Relaxed structures: SrCu2In5

Films of SrCu2In5 were cut with (001) or (010) faces. Each has the bulk's composition, and bare surfaces. Indices refer to the conventional cell of the ordered crystal (C2/m). The in-plane lattice was held at the bulk's, and all atoms relaxed.

SrCu2In5 (C2/m), relaxed in r2SCAN+SOC:
{"group": "C2/m", "cell": {"a": 11.569, "b": 7.793, "c": 4.39, "beta": 112.12}, "sites": [["Cu", "4i", 0.2438, 0.5, 0.2434], ["In", "2b", 0, 0.5, 0], ["In", "8j", 0.1536, 0.3046, 0.6537], ["Sr", "2a", 0, 0, 0]]}

The (001) surface of SrCu2In5 (C2/m), 8.1 Å film, relaxed in r2SCAN+SOC:
16
Lattice="6.9745 -0.0221 0 -2.6005 6.4716 0 0 0 19.8202" pbc="T T F"
In 0.611 2.53 6.55
In 2.25 4.947 6.55
Cu 5.686 0.851 7.192
In 3.539 2.308 7.545
Sr -1.22 5.535 7.777
Cu 1.593 3.628 9.08
In -0.686 2.334 9.396
In 1.952 6.223 9.396
In 2.179 1.361 10.424
In 3.915 3.921 10.424
Cu 6.875 0.046 10.74
Sr 0.113 4.631 12.043
In 4.929 1.365 12.276
Cu 2.781 2.822 12.628
In 0.883 1.166 13.27
In 3.617 5.198 13.27

The (010) surface of SrCu2In5 (C2/m), 7.8 Å film, relaxed in r2SCAN:
16
Lattice="10.7226 0.0036 0 -0.0163 4.3917 0 0 0 19.9228" pbc="T T F"
In 2.13 2.202 6.569
In 8.576 2.194 6.569
In 0 0 7.355
Sr 5.353 2.198 8.026
Cu 2.505 0.006 8.1
Cu 8.202 4.389 8.1
In 1.543 2.197 9.579
In 9.163 2.198 9.579
In 6.913 0.003 10.344
In 3.794 4.392 10.344
Cu 2.848 2.191 11.823
Cu 7.858 2.204 11.823
Sr 0 0 11.897
In 5.353 2.198 12.567
In 7.499 0.008 13.354
In 3.207 4.388 13.354

The (010) surface of SrCu2In5 (C2/m), 7.8 Å film, relaxed in PBEsol:
16
Lattice="10.616 0 0 -0.0176 4.3457 0 0 0 19.9228" pbc="T T F"
In 2.1 2.179 6.553
In 8.499 2.167 6.553
In 0 0 7.447
Cu 2.527 0.006 8.089
Sr 5.299 2.173 8.064
Cu 8.071 4.339 8.089
In 1.533 2.174 9.563
In 9.066 2.172 9.563
In 6.849 0.001 10.36
In 3.749 4.345 10.36
Cu 2.772 2.167 11.834
Cu 7.826 2.179 11.834
Sr 0 0 11.859
In 5.299 2.173 12.475
In 7.416 0.006 13.37
In 3.182 4.34 13.37

The (010) surface of SrCu2In5 (C2/m), 7.8 Å film, relaxed in r2SCAN+SOC:
16
Lattice="10.718 0.0048 0 -0.0158 4.3896 0 0 0 19.9228" pbc="T T F"
In 2.127 2.201 6.572
In 8.575 2.194 6.572
In 0 0 7.337
Sr 5.351 2.197 8.027
Cu 2.498 0.006 8.103
Cu 8.204 4.388 8.103
In 1.542 2.196 9.58
In 9.16 2.198 9.58
In 6.909 0.004 10.343
In 3.794 4.391 10.343
Cu 2.853 2.191 11.82
Cu 7.849 2.203 11.82
Sr 0 0 11.896
In 5.351 2.197 12.585
In 7.494 0.008 13.351
In 3.208 4.386 13.351
